Monoclinic Cu5NiAl6 from first principles

This crystal was built from Co5NiAl6 (P2/m; itself made from CoAl by substitution) by replacing Co by Cu.

Method
We optimised the atoms and lattice with plane-wave r2SCAN in VASP, keeping the symmetry. For comparison we relaxed it with the machine-learned potential MACE-MPA-0.

Computing times, on virtual CPUs of a shared Intel Xeon server
Method | k-points | One run
r2SCAN (VASP) | 5×11×4 | not given
r2SCAN (GPAW) | 5×11×4 | 5.2 min on 8 CPUs
MACE-MPA-0 | n/a | under 1 s on 1 CPU
One run is the wall time to compute the 12-atom cell from scratch, at fixed geometry with those k-points, plus any analysis of its bands, orbitals and charges, which differs between methods.

The properties listed below are for a state with no moment on Ni. The density of states is a broadened average over interpolated bands, and can be 20% or more from the value at the Fermi level itself.

Properties
Property | r2SCAN | MACE-MPA-0
Formation energy (eV/atom) | −0.286 | −0.262
Volume per atom (Å³) | 12.66 | 13.08
Bulk modulus (GPa) | n/a | 127
Density of states within 0.4 eV of E_F (states/eV per atom) | 0.21 | n/a

It has no band gap in r2SCAN. With 7×14×5 k-points in place of 5×11×4, r2SCAN gives a density of states within 0.4 eV of E_F of 0.23 states/eV per atom. SG4 in the program VASP has no result, as it relaxes the crystal to another structure. The force field EAM has no result, as it relaxes the crystal to another structure.

Stability
At 0 K, MACE-MPA-0 finds no imaginary vibration in a supercell of 24 atoms.

Structure
data_Cu5NiAl6
_symmetry_space_group_name_H-M 'P2/m'
_symmetry_Int_Tables_number 10
_cell_length_a 6.563
_cell_length_b 2.922
_cell_length_c 8.329
_cell_angle_alpha 90
_cell_angle_beta 108.02
_cell_angle_gamma 90
loop_
_atom_site_label
_atom_site_fract_x
_atom_site_fract_y
_atom_site_fract_z
Al1 0.334 0 0.0891
Al2 0.3231 0 0.5856
Al3 0.003 0 0.2573
Cu1 0.6685 0.5 0.1599
Cu2 0.3397 0.5 0.3405
Cu3 0 0.5 0
Ni1 0 0.5 0.5